Relaxed structures: Y4SbAsSe2

In Y4SbAsSe2, one Sb atom in 4 was replaced by Ge, Sn or W. All runs used one cell of 32 atoms, in which the atoms and the lattice relaxed.

Y4SbAsSe2 (P2/m), relaxed in r2SCAN:
{"group": "P2/m", "cell": {"a": 7.192, "b": 4.168, "c": 7.256, "beta": 109.31}, "sites": [["As", "1f", 0, 0.5, 0.5], ["Sb", "1a", 0, 0, 0], ["Se", "1e", 0.5, 0.5, 0], ["Se", "1g", 0.5, 0, 0.5], ["Y", "2m", 0.2431, 0, 0.7365], ["Y", "2n", 0.2521, 0.5, 0.2628]]}

Y4SbAsSe2 (P2/m), relaxed in PBEsol:
{"group": "P2/m", "cell": {"a": 7.093, "b": 4.114, "c": 7.168, "beta": 109.34}, "sites": [["As", "1f", 0, 0.5, 0.5], ["Sb", "1a", 0, 0, 0], ["Se", "1e", 0.5, 0.5, 0], ["Se", "1g", 0.5, 0, 0.5], ["Y", "2m", 0.2457, 0, 0.7375], ["Y", "2n", 0.2549, 0.5, 0.2636]]}

Y4SbAsSe2 (P2/m), relaxed in HSE06:
{"group": "P2/m", "cell": {"a": 7.166, "b": 4.155, "c": 7.234, "beta": 109.29}, "sites": [["As", "1f", 0, 0.5, 0.5], ["Sb", "1a", 0, 0, 0], ["Se", "1e", 0.5, 0.5, 0], ["Se", "1g", 0.5, 0, 0.5], ["Y", "2m", 0.2435, 0, 0.7366], ["Y", "2n", 0.2526, 0.5, 0.263]]}

Y4SbAsSe2 (P2/m), relaxed in HSE12s:
{"group": "P2/m", "cell": {"a": 7.167, "b": 4.156, "c": 7.234, "beta": 109.3}, "sites": [["As", "1f", 0, 0.5, 0.5], ["Sb", "1a", 0, 0, 0], ["Se", "1e", 0.5, 0.5, 0], ["Se", "1g", 0.5, 0, 0.5], ["Y", "2m", 0.2436, 0, 0.7368], ["Y", "2n", 0.2527, 0.5, 0.2629]]}

Ge substituting for Sb in Y4SbAsSe2 (P2/m), 1 in 4, relaxed in r2SCAN:
{"group": "C2/m", "cell": {"a": 16.633, "b": 8.321, "c": 11.761, "beta": 90.24}, "sites": [["As", "8j", 0.1243, 0.2498, 0.7505], ["Ge", "2a", 0, 0, 0], ["Sb", "2b", 0, 0.5, 0], ["Sb", "4i", 0.2497, 0.5, 0.5], ["Se", "2c", 0, 0, 0.5], ["Se", "2d", 0, 0.5, 0.5], ["Se", "4i", 0.2469, 0.5, 0.0001], ["Se", "8j", 0.1259, 0.2497, 0.2504], ["Y", "4i", 0.0031, 0, 0.7583], ["Y", "4i", 0.0038, 0.5, 0.7475], ["Y", "4i", 0.2443, 0, 0.7542], ["Y", "4i", 0.2445, 0.5, 0.7543], ["Y", "8j", 0.121, 0.2492, 0.5057], ["Y", "8j", 0.1227, 0.2381, 0.9963]]}

Ge substituting for Sb in Y4SbAsSe2 (P2/m), 1 in 4, relaxed in PBEsol:
{"group": "C2/m", "cell": {"a": 16.408, "b": 8.214, "c": 11.607, "beta": 90.38}, "sites": [["As", "8j", 0.1243, 0.2498, 0.7505], ["Ge", "2a", 0, 0, 0], ["Sb", "2b", 0, 0.5, 0], ["Sb", "4i", 0.2498, 0.5, 0.5], ["Se", "2c", 0, 0, 0.5], ["Se", "2d", 0, 0.5, 0.5], ["Se", "4i", 0.2465, 0.5, 0.0002], ["Se", "8j", 0.1259, 0.2498, 0.2505], ["Y", "4i", 0.0024, 0, 0.7566], ["Y", "4i", 0.003, 0.5, 0.7466], ["Y", "4i", 0.2451, 0, 0.7548], ["Y", "4i", 0.2452, 0.5, 0.755], ["Y", "8j", 0.1201, 0.2494, 0.5048], ["Y", "8j", 0.1239, 0.2387, 0.9971]]}

Ge substituting for Sb in Y4SbAsSe2 (P2/m), 1 in 4, relaxed in HSE06:
{"group": "C2/m", "cell": {"a": 16.579, "b": 8.297, "c": 11.723, "beta": 90.3}, "sites": [["As", "8j", 0.1243, 0.2498, 0.7504], ["Ge", "2a", 0, 0, 0], ["Sb", "2b", 0, 0.5, 0], ["Sb", "4i", 0.2497, 0.5, 0.5], ["Se", "2c", 0, 0, 0.5], ["Se", "2d", 0, 0.5, 0.5], ["Se", "4i", 0.2468, 0.5, 0.0002], ["Se", "8j", 0.126, 0.2498, 0.2505], ["Y", "4i", 0.0029, 0, 0.7579], ["Y", "4i", 0.0036, 0.5, 0.7473], ["Y", "4i", 0.2443, 0, 0.7542], ["Y", "4i", 0.2446, 0.5, 0.7543], ["Y", "8j", 0.1208, 0.2492, 0.5055], ["Y", "8j", 0.1228, 0.2383, 0.9964]]}

Sn substituting for Sb in Y4SbAsSe2 (P2/m), 1 in 4, relaxed in r2SCAN:
{"group": "C2/m", "cell": {"a": 16.707, "b": 8.345, "c": 11.804, "beta": 90.4}, "sites": [["As", "8j", 0.1249, 0.2504, 0.7498], ["Sb", "2b", 0, 0.5, 0], ["Sb", "4i", 0.2499, 0, 0.4999], ["Se", "2c", 0, 0, 0.5], ["Se", "2d", 0, 0.5, 0.5], ["Se", "4i", 0.249, 0.5, 0.0001], ["Se", "8j", 0.1257, 0.2508, 0.2509], ["Sn", "2a", 0, 0, 0], ["Y", "4i", 0.0038, 0, 0.7493], ["Y", "4i", 0.0044, 0.5, 0.7471], ["Y", "4i", 0.2447, 0, 0.7532], ["Y", "4i", 0.245, 0.5, 0.7533], ["Y", "8j", 0.1213, 0.2501, 0.5054], ["Y", "8j", 0.127, 0.2477, 0.9956]]}

Sn substituting for Sb in Y4SbAsSe2 (P2/m), 1 in 4, relaxed in PBEsol:
{"group": "C2/m", "cell": {"a": 16.484, "b": 8.234, "c": 11.648, "beta": 90.51}, "sites": [["As", "8j", 0.1248, 0.2503, 0.7499], ["Sb", "2b", 0, 0.5, 0], ["Sb", "4i", 0.2499, 0, 0.4999], ["Se", "2c", 0, 0, 0.5], ["Se", "2d", 0, 0.5, 0.5], ["Se", "4i", 0.2492, 0.5, 0], ["Se", "8j", 0.1257, 0.2507, 0.2508], ["Sn", "2a", 0, 0, 0], ["Y", "4i", 0.003, 0, 0.7477], ["Y", "4i", 0.0036, 0.5, 0.7462], ["Y", "4i", 0.2454, 0, 0.754], ["Y", "4i", 0.2456, 0.5, 0.7541], ["Y", "8j", 0.1204, 0.2501, 0.5046], ["Y", "8j", 0.1281, 0.2484, 0.9965]]}

Sn substituting for Sb in Y4SbAsSe2 (P2/m), 1 in 4, relaxed in HSE06:
{"group": "C2/m", "cell": {"a": 16.651, "b": 8.32, "c": 11.765, "beta": 90.45}, "sites": [["As", "8j", 0.1249, 0.2505, 0.7498], ["Sb", "2b", 0, 0.5, 0], ["Sb", "4i", 0.2499, 0, 0.4999], ["Se", "2c", 0, 0, 0.5], ["Se", "2d", 0, 0.5, 0.5], ["Se", "4i", 0.249, 0.5, 0.0001], ["Se", "8j", 0.1258, 0.2509, 0.2509], ["Sn", "2a", 0, 0, 0], ["Y", "4i", 0.0036, 0, 0.7489], ["Y", "4i", 0.0042, 0.5, 0.7469], ["Y", "4i", 0.2447, 0, 0.7532], ["Y", "4i", 0.2451, 0.5, 0.7534], ["Y", "8j", 0.1211, 0.2501, 0.5052], ["Y", "8j", 0.1271, 0.2478, 0.9958]]}

W substituting for Sb in Y4SbAsSe2 (P2/m), 1 in 4, relaxed in r2SCAN:
{"group": "C2/m", "cell": {"a": 16.693, "b": 8.342, "c": 11.806, "beta": 90.11}, "sites": [["As", "8j", 0.1246, 0.2516, 0.2507], ["Sb", "2b", 0, 0.5, 0], ["Sb", "4i", 0.2498, 0.5, 0.5001], ["Se", "2c", 0, 0, 0.5], ["Se", "2d", 0, 0.5, 0.5], ["Se", "4i", 0.2447, 0.5, 0.9997], ["Se", "8j", 0.1272, 0.2523, 0.748], ["W", "2a", 0, 0, 0], ["Y", "4i", 0.0021, 0, 0.2323], ["Y", "4i", 0.0039, 0.5, 0.2527], ["Y", "4i", 0.2436, 0, 0.2462], ["Y", "4i", 0.2444, 0.5, 0.2461], ["Y", "8j", 0.1199, 0.2298, 0.003], ["Y", "8j", 0.1216, 0.2488, 0.4949]]}

W substituting for Sb in Y4SbAsSe2 (P2/m), 1 in 4, relaxed in PBEsol:
{"group": "C2/m", "cell": {"a": 16.457, "b": 8.23, "c": 11.649, "beta": 90.02}, "sites": [["As", "8j", 0.1245, 0.2513, 0.2502], ["Sb", "2b", 0, 0.5, 0], ["Sb", "4i", 0.2499, 0.5, 0.4999], ["Se", "2c", 0, 0, 0.5], ["Se", "2d", 0, 0.5, 0.5], ["Se", "4i", 0.2439, 0.5, 0.9994], ["Se", "8j", 0.127, 0.2519, 0.7482], ["W", "2a", 0, 0, 0], ["Y", "4i", 0.0017, 0, 0.235], ["Y", "4i", 0.003, 0.5, 0.254], ["Y", "4i", 0.2444, 0, 0.246], ["Y", "4i", 0.2452, 0.5, 0.2455], ["Y", "8j", 0.1209, 0.2492, 0.4954], ["Y", "8j", 0.1214, 0.2312, 0.0024]]}

W substituting for Sb in Y4SbAsSe2 (P2/m), 1 in 4, relaxed in HSE06:
{"group": "C2/m", "cell": {"a": 16.637, "b": 8.32, "c": 11.769, "beta": 90.09}, "sites": [["As", "8j", 0.1245, 0.2517, 0.2507], ["Sb", "2b", 0, 0.5, 0], ["Sb", "4i", 0.2499, 0.5, 0.5001], ["Se", "2c", 0, 0, 0.5], ["Se", "2d", 0, 0.5, 0.5], ["Se", "4i", 0.2443, 0.5, 0.9996], ["Se", "8j", 0.1273, 0.2525, 0.7479], ["W", "2a", 0, 0, 0], ["Y", "4i", 0.0021, 0, 0.2323], ["Y", "4i", 0.0038, 0.5, 0.253], ["Y", "4i", 0.2436, 0, 0.2464], ["Y", "4i", 0.2445, 0.5, 0.2463], ["Y", "8j", 0.1201, 0.2303, 0.0029], ["Y", "8j", 0.1215, 0.249, 0.4951]]}

W substituting for Sb in Y4SbAsSe2 (P2/m), 1 in 4, relaxed in HSE12s:
{"group": "C2/m", "cell": {"a": 16.641, "b": 8.318, "c": 11.77, "beta": 90.09}, "sites": [["As", "8j", 0.1246, 0.2517, 0.2507], ["Sb", "2b", 0, 0.5, 0], ["Sb", "4i", 0.2499, 0.5, 0.5], ["Se", "2c", 0, 0, 0.5], ["Se", "2d", 0, 0.5, 0.5], ["Se", "4i", 0.2443, 0.5, 0.9996], ["Se", "8j", 0.1273, 0.2526, 0.7477], ["W", "2a", 0, 0, 0], ["Y", "4i", 0.002, 0, 0.2329], ["Y", "4i", 0.0038, 0.5, 0.2527], ["Y", "4i", 0.2437, 0, 0.2463], ["Y", "4i", 0.2445, 0.5, 0.246], ["Y", "8j", 0.1204, 0.2308, 0.0028], ["Y", "8j", 0.1216, 0.2489, 0.4951]]}
